Relaxed structures: YScSe2

Films of YScSe2 were cut with (10-10) or (11-20) faces. Each has the bulk's composition, and bare surfaces. The in-plane lattice was held at the bulk's, and all atoms relaxed.

YScSe2 (P-3m1), relaxed in r2SCAN+SOC (our DFT code):
{"group": "P-3m1", "cell": {"a": 3.877, "c": 6.911}, "sites": [["Sc", "1b", 0, 0, 0.5], ["Se", "2d", "1/3", "2/3", 0.2659], ["Y", "1a", 0, 0, 0]]}

YScSe2 (P-3m1), relaxed in MS-PBEl (VASP):
{"group": "P-3m1", "cell": {"a": 3.87, "c": 7.013}, "sites": [["Sc", "1b", 0, 0, 0.5], ["Se", "2d", "1/3", "2/3", 0.2658], ["Y", "1a", 0, 0, 0]]}

The (10-10) surface of YScSe2 (P-3m1), 9.9 Å film, relaxed in r2SCAN (our DFT code):
12
Lattice="3.8772 0 0 0 6.9092 0 0 0 21.7667" pbc="T T F"
Se 0 1.883 6.432
Y 1.939 0.115 7.554
Sc 1.939 3.384 7.624
Se 0 5.105 8.597
Se 1.939 1.828 9.807
Y 0 0 10.883
Sc 0 3.455 10.883
Se 1.939 5.081 11.959
Se 0 1.805 13.17
Sc 1.939 3.525 14.143
Y 1.939 6.794 14.212
Se 0 5.026 15.335

The (10-10) surface of YScSe2 (P-3m1), 9.9 Å film, relaxed in PBEsol (our DFT code):
12
Lattice="3.7961 0 0 0 6.9356 0 0 0 21.7667" pbc="T T F"
Se 0 1.896 6.532
Y 1.898 0.13 7.672
Sc 1.898 3.38 7.745
Se 0 5.122 8.637
Se 1.898 1.835 9.863
Y 0 0 10.883
Sc 0 3.468 10.883
Se 1.898 5.101 11.904
Se 0 1.814 13.13
Sc 1.898 3.555 14.022
Y 1.898 6.805 14.095
Se 0 5.039 15.235

The (10-10) surface of YScSe2 (P-3m1), 9.9 Å film, relaxed in r2SCAN+SOC (our DFT code):
12
Lattice="3.8773 0 0 0 6.9093 0 0 0 21.7667" pbc="T T F"
Se 0 1.882 6.432
Y 1.939 0.115 7.555
Sc 1.939 3.384 7.623
Se 0 5.105 8.597
Se 1.939 1.828 9.807
Y 0 0 10.883
Sc 0 3.455 10.883
Se 1.939 5.081 11.959
Se 0 1.805 13.17
Sc 1.939 3.525 14.143
Y 1.939 6.795 14.212
Se 0 5.027 15.335

The (10-10) surface of YScSe2 (P-3m1), 9.9 Å film, relaxed in MS-PBEl (VASP):
12
Lattice="3.8709 0 0 0 7.0109 0 0 0 21.7667" pbc="T T F"
Se 0 1.899 6.423
Y 1.935 0.135 7.615
Sc 1.935 3.411 7.653
Se 0 5.175 8.581
Se 1.935 1.857 9.839
Y 0 0 10.883
Sc 0 3.505 10.883
Se 1.935 5.154 11.927
Se 0 1.836 13.186
Sc 1.935 3.6 14.114
Y 1.935 6.875 14.152
Se 0 5.111 15.344

The (11-20) surface of YScSe2 (P-3m1), 9.5 Å film, relaxed in r2SCAN (our DFT code):
20
Lattice="6.9092 0 0 0 6.7155 0 0 0 20.5922" pbc="T T F"
Se 5.07 1.249 6.33
Se 1.839 5.466 6.33
Y 0 3.358 6.652
Sc 3.455 3.358 6.787
Y 0 0 8.237
Sc 3.455 0 8.196
Se 1.815 2.185 8.421
Se 5.095 4.53 8.421
Se 5.073 1.095 10.296
Y 0 3.358 10.296
Sc 3.455 3.358 10.296
Se 1.836 5.62 10.296
Se 1.815 2.185 12.171
Se 5.095 4.53 12.171
Y 0 0 12.355
Sc 3.455 0 12.396
Sc 3.455 3.358 13.805
Y 0 3.358 13.941
Se 5.07 1.249 14.263
Se 1.839 5.466 14.263

The (11-20) surface of YScSe2 (P-3m1), 9.5 Å film, relaxed in PBEsol (our DFT code):
20
Lattice="6.9356 0 0 0 6.575 0 0 0 20.5922" pbc="T T F"
Se 5.084 1.218 6.404
Se 1.851 5.357 6.404
Y 0 3.287 6.75
Sc 3.468 3.287 6.864
Y 0 0 8.307
Sc 3.468 0 8.275
Se 1.825 2.138 8.469
Se 5.111 4.437 8.469
Se 5.084 1.071 10.296
Y 0 3.287 10.296
Sc 3.468 3.287 10.296
Se 1.851 5.504 10.296
Se 1.825 2.138 12.123
Se 5.111 4.437 12.123
Y 0 0 12.285
Sc 3.468 0 12.318
Sc 3.468 3.287 13.728
Y 0 3.287 13.842
Se 5.084 1.218 14.189
Se 1.851 5.357 14.189

The (11-20) surface of YScSe2 (P-3m1), 9.5 Å film, relaxed in r2SCAN+SOC (our DFT code):
20
Lattice="6.9093 0 0 0 6.7156 0 0 0 20.5922" pbc="T T F"
Se 5.07 1.249 6.33
Se 1.839 5.466 6.33
Y 0 3.358 6.652
Sc 3.455 3.358 6.787
Y 0 0 8.237
Sc 3.455 0 8.196
Se 1.815 2.185 8.421
Se 5.095 4.531 8.421
Se 5.073 1.095 10.296
Y 0 3.358 10.296
Sc 3.455 3.358 10.296
Se 1.836 5.62 10.296
Se 1.815 2.185 12.171
Se 5.095 4.531 12.171
Y 0 0 12.355
Sc 3.455 0 12.396
Sc 3.455 3.358 13.805
Y 0 3.358 13.941
Se 5.07 1.249 14.263
Se 1.839 5.466 14.263

The (11-20) surface of YScSe2 (P-3m1), 9.5 Å film, relaxed in MS-PBEl (VASP):
20
Lattice="7.0109 0 0 0 6.7045 0 0 0 20.5922" pbc="T T F"
Se 5.146 1.255 6.323
Se 1.865 5.449 6.323
Y 0 3.352 6.713
Sc 3.505 3.352 6.83
Sc 3.505 0 8.231
Y 0 0 8.272
Se 1.835 2.165 8.439
Se 5.176 4.539 8.439
Se 5.14 1.101 10.296
Y 0 3.352 10.296
Sc 3.505 3.352 10.296
Se 1.871 5.604 10.296
Se 1.835 2.165 12.153
Se 5.176 4.539 12.153
Y 0 0 12.32
Sc 3.505 0 12.361
Sc 3.505 3.352 13.762
Y 0 3.352 13.88
Se 5.146 1.255 14.269
Se 1.865 5.449 14.269
